Monoclinic PbGeSn4S4TeSe from first principles

PbGeSn4S4TeSe was modelled from PbSn2S2Se (Cmc21) by making a 2 + 2 superlattice of Se and Te (001) planes ({110} on the underlying tetragonal axes), then replacing 50% of the Pb by Ge in an ordered pattern.

Method
We optimised the atoms and lattice with plane-wave r2SCAN in VASP, keeping the symmetry. We then ran the hybrid HSE06 (VASP) on the result.

Computing times, on virtual CPUs of a shared Intel Xeon server
Method | k-points | One run
r2SCAN (VASP) | 4×4×2 | not given
r2SCAN (GPAW) | 4×4×2 | 25 min on 8 CPUs
OFR2 (VASP) | 4×4×2 | not given
mBJ (VASP) | 4×4×2 | not given
SCAN0 (VASP) | 2×2×1 | not given
HSE06 (VASP) | 2×2×1 | not given
One run is the wall time to compute the 24-atom cell from scratch, at fixed geometry with those k-points, plus any analysis of its bands, orbitals and charges, which differs between methods.

A machine-learned potential finds that this structure, once disturbed, distorts and gains at least 11 meV per atom. Spin-orbit coupling is left out of the properties listed below, though the crystal holds Pb and Te. The formation energy's elemental references include the S8 molecule.

Structure
The crystal is monoclinic, Cm (No. 8), with a = 6.224 Å, b = 18.042 Å, c = 12.219 Å, β = 95.3°. Its sites are S 4b (0.179, 0.1620, 0.5261), 4b (0.186, 0.1617, 0.0280), 4b (0.307, 0.3518, 0.7608), 4b (0.308, 0.3474, 0.2561); Te 2a (0.299, 0, 0.7639), 2a (0.728, 0, 0.5139); Se 2a (0.226, 0, 0.2611), 2a (0.755, 0, 0.0212); Sn 4b (0.213, 0.1677, 0.7401), 4b (0.218, 0.1642, 0.2410), 4b (0.274, 0.3402, 0.9755), 4b (0.269, 0.3323, 0.4693); Pb 2a (0.228, 0, 0.5034), 2a (0.263, 0, 0.0153); Ge 2a (0.784, 0, 0.7433), 2a (0.808, 0, 0.2355).

Stability
At 0 K, the machine-learned potential PET-MAD-S 1.6 finds it unstable, with imaginary vibration at the zone centre (down to 104i cm⁻¹).

Properties
Property | Method and value
Band gap (eV) | r2SCAN gives 0.93, HSE06 gives 1.21
Formation energy (eV/atom) | r2SCAN gives −0.365
Volume per atom (Å³) | r2SCAN gives 28.46
Harmonic-mean electron mass (m_e) | r2SCAN gives 0.509

In r2SCAN the gap is direct in this ordered cell. SCAN0 typically makes a semiconductor's gap 0.7 eV too wide. The hybrid SCAN0 in the program VASP disagrees on the band gap, giving 1.96 eV. PBEsol in the program VASP disagrees on the band gap, giving 0.33 eV.